Relaxed structures: Cu2GeS3

A uniaxial stress strained Cu2GeS3 along [010]. Positive strain is tensile. The atoms and the rest of the lattice relaxed, so that the only stress is the imposed one.

Cu2GeS3 (Imm2), relaxed in vdW-DF-cx (SIESTA):
{"group": "Imm2", "cell": {"a": 3.806, "b": 11.152, "c": 5.257}, "sites": [["Cu", "4d", 0, 0.3328, 0.9973], ["Ge", "2a", 0, 0, 0.0292], ["S", "2b", 0, 0.5, 0.2525], ["S", "4d", 0, 0.1707, 0.2627]]}

Cu2GeS3 (Imm2), -0.75% uniaxial strain along [010], relaxed in r2SCAN (our DFT code):
{"group": "Imm2", "cell": {"a": 3.749, "b": 11.021, "c": 5.298}, "sites": [["Cu", "4d", 0, 0.3337, 0.0012], ["Ge", "2a", 0, 0, 0.9699], ["S", "2b", 0, 0.5, 0.7397], ["S", "4d", 0, 0.1681, 0.7431]]}

Cu2GeS3 (Imm2), -0.75% uniaxial strain along [010], relaxed in PBEsol (our DFT code):
{"group": "Imm2", "cell": {"a": 3.746, "b": 10.95, "c": 5.236}, "sites": [["Cu", "4d", 0, 0.3335, 0.9979], ["Ge", "2a", 0, 0, 0.0288], ["S", "2b", 0, 0.5, 0.2558], ["S", "4d", 0, 0.1701, 0.2608]]}

Cu2GeS3 (Imm2), -0.75% uniaxial strain along [010], relaxed in r2SCAN+SOC (our DFT code):
{"group": "Imm2", "cell": {"a": 3.749, "b": 11.02, "c": 5.298}, "sites": [["Cu", "4d", 0, 0.3337, 0.9988], ["Ge", "2a", 0, 0, 0.0301], ["S", "2b", 0, 0.5, 0.2603], ["S", "4d", 0, 0.1682, 0.2569]]}

Cu2GeS3 (Imm2), -0.75% uniaxial strain along [010], relaxed in HSE06 (our DFT code):
{"group": "Imm2", "cell": {"a": 3.728, "b": 11.093, "c": 5.389}, "sites": [["Cu", "4d", 0, 0.3344, 0.9991], ["Ge", "2a", 0, 0, 0.033], ["S", "2b", 0, 0.5, 0.2688], ["S", "4d", 0, 0.1662, 0.2509]]}

Cu2GeS3 (Imm2), -0.75% uniaxial strain along [010], relaxed in vdW-DF-cx (SIESTA):
{"group": "Imm2", "cell": {"a": 3.807, "b": 11.068, "c": 5.28}, "sites": [["Cu", "4d", 0, 0.333, 0.9962], ["Ge", "2a", 0, 0, 0.0289], ["S", "2b", 0, 0.5, 0.2539], ["S", "4d", 0, 0.1711, 0.2633]]}

Cu2GeS3 (Imm2), -1.5% uniaxial strain along [010], relaxed in r2SCAN (our DFT code):
{"group": "Imm2", "cell": {"a": 3.75, "b": 10.937, "c": 5.321}, "sites": [["Cu", "4d", 0, 0.334, 0.9977], ["Ge", "2a", 0, 0, 0.0299], ["S", "2b", 0, 0.5, 0.2616], ["S", "4d", 0, 0.1685, 0.2575]]}

Cu2GeS3 (Imm2), -1.5% uniaxial strain along [010], relaxed in PBEsol (our DFT code):
{"group": "Imm2", "cell": {"a": 3.747, "b": 10.868, "c": 5.259}, "sites": [["Cu", "4d", 0, 0.3338, 0.0033], ["Ge", "2a", 0, 0, 0.9715], ["S", "2b", 0, 0.5, 0.7429], ["S", "4d", 0, 0.1704, 0.7386]]}

Cu2GeS3 (Imm2), -1.5% uniaxial strain along [010], relaxed in r2SCAN+SOC (our DFT code):
{"group": "Imm2", "cell": {"a": 3.75, "b": 10.937, "c": 5.321}, "sites": [["Cu", "4d", 0, 0.334, 0.9976], ["Ge", "2a", 0, 0, 0.0299], ["S", "2b", 0, 0.5, 0.2617], ["S", "4d", 0, 0.1686, 0.2575]]}

Cu2GeS3 (Imm2), -1.5% uniaxial strain along [010], relaxed in HSE06 (our DFT code):
{"group": "Imm2", "cell": {"a": 3.728, "b": 11.01, "c": 5.413}, "sites": [["Cu", "4d", 0, 0.3349, 0.998], ["Ge", "2a", 0, 0, 0.0329], ["S", "2b", 0, 0.5, 0.2701], ["S", "4d", 0, 0.1668, 0.2514]]}

Cu2GeS3 (Imm2), -1.5% uniaxial strain along [010], relaxed in vdW-DF-cx (SIESTA):
{"group": "Imm2", "cell": {"a": 3.808, "b": 10.985, "c": 5.304}, "sites": [["Cu", "4d", 0, 0.3334, 0.005], ["Ge", "2a", 0, 0, 0.9713], ["S", "2b", 0, 0.5, 0.7446], ["S", "4d", 0, 0.1714, 0.7362]]}

Cu2GeS3 (Imm2), -2.25% uniaxial strain along [010], relaxed in r2SCAN (our DFT code):
{"group": "Imm2", "cell": {"a": 3.751, "b": 10.854, "c": 5.344}, "sites": [["Cu", "4d", 0, 0.3344, 0.9963], ["Ge", "2a", 0, 0, 0.0298], ["S", "2b", 0, 0.5, 0.2631], ["S", "4d", 0, 0.169, 0.2581]]}

Cu2GeS3 (Imm2), -2.25% uniaxial strain along [010], relaxed in PBEsol (our DFT code):
{"group": "Imm2", "cell": {"a": 3.748, "b": 10.785, "c": 5.281}, "sites": [["Cu", "4d", 0, 0.3342, 0.0045], ["Ge", "2a", 0, 0, 0.9717], ["S", "2b", 0, 0.5, 0.7414], ["S", "4d", 0, 0.1708, 0.738]]}

Cu2GeS3 (Imm2), -2.25% uniaxial strain along [010], relaxed in r2SCAN+SOC (our DFT code):
{"group": "Imm2", "cell": {"a": 3.75, "b": 10.854, "c": 5.343}, "sites": [["Cu", "4d", 0, 0.3344, 0.9964], ["Ge", "2a", 0, 0, 0.0297], ["S", "2b", 0, 0.5, 0.263], ["S", "4d", 0, 0.169, 0.2581]]}

Cu2GeS3 (Imm2), -2.25% uniaxial strain along [010], relaxed in HSE06 (our DFT code):
{"group": "Imm2", "cell": {"a": 3.728, "b": 10.926, "c": 5.436}, "sites": [["Cu", "4d", 0, 0.3354, 0.0033], ["Ge", "2a", 0, 0, 0.9671], ["S", "2b", 0, 0.5, 0.7285], ["S", "4d", 0, 0.1673, 0.748]]}

Cu2GeS3 (Imm2), -2.25% uniaxial strain along [010], relaxed in HSEsol (our DFT code):
{"group": "Imm2", "cell": {"a": 3.689, "b": 10.797, "c": 5.36}, "sites": [["Cu", "4d", 0, 0.3355, 0.9971], ["Ge", "2a", 0, 0, 0.0322], ["S", "2b", 0, 0.5, 0.2682], ["S", "4d", 0, 0.1683, 0.2537]]}

Cu2GeS3 (Imm2), -2.25% uniaxial strain along [010], relaxed in vdW-DF-cx (SIESTA):
{"group": "Imm2", "cell": {"a": 3.808, "b": 10.901, "c": 5.327}, "sites": [["Cu", "4d", 0, 0.3338, 0.9938], ["Ge", "2a", 0, 0, 0.0285], ["S", "2b", 0, 0.5, 0.2569], ["S", "4d", 0, 0.1718, 0.2644]]}

Cu2GeS3 (Imm2), -2.25% uniaxial strain along [010], other dimensions held, relaxed in r2SCAN (our DFT code):
{"group": "Imm2", "cell": {"a": 3.749, "b": 10.854, "c": 5.276}, "sites": [["Cu", "4d", 0, 0.3342, 0.9963], ["Ge", "2a", 0, 0, 0.0295], ["S", "2b", 0, 0.5, 0.2622], ["S", "4d", 0, 0.169, 0.2587]]}

Cu2GeS3 (Imm2), -2.25% uniaxial strain along [010], other dimensions held, relaxed in PBEsol (our DFT code):
{"group": "Imm2", "cell": {"a": 3.745, "b": 10.785, "c": 5.214}, "sites": [["Cu", "4d", 0, 0.334, 0.0046], ["Ge", "2a", 0, 0, 0.9719], ["S", "2b", 0, 0.5, 0.7421], ["S", "4d", 0, 0.1708, 0.7375]]}

Cu2GeS3 (Imm2), -2.25% uniaxial strain along [010], other dimensions held, relaxed in r2SCAN+SOC (our DFT code):
{"group": "Imm2", "cell": {"a": 3.749, "b": 10.854, "c": 5.276}, "sites": [["Cu", "4d", 0, 0.3342, 0.9964], ["Ge", "2a", 0, 0, 0.0293], ["S", "2b", 0, 0.5, 0.2621], ["S", "4d", 0, 0.169, 0.2588]]}

Cu2GeS3 (Imm2), -2.25% uniaxial strain along [010], other dimensions held, relaxed in HSE06 (our DFT code):
{"group": "Imm2", "cell": {"a": 3.728, "b": 10.926, "c": 5.367}, "sites": [["Cu", "4d", 0, 0.3352, 0.0031], ["Ge", "2a", 0, 0, 0.9675], ["S", "2b", 0, 0.5, 0.7301], ["S", "4d", 0, 0.1673, 0.7472]]}

Cu2GeS3 (Imm2), -2.25% uniaxial strain along [010], other dimensions held, relaxed in vdW-DF-cx (SIESTA):
{"group": "Imm2", "cell": {"a": 3.807, "b": 10.901, "c": 5.257}, "sites": [["Cu", "4d", 0, 0.3334, 0.006], ["Ge", "2a", 0, 0, 0.9723], ["S", "2b", 0, 0.5, 0.7439], ["S", "4d", 0, 0.1716, 0.735]]}
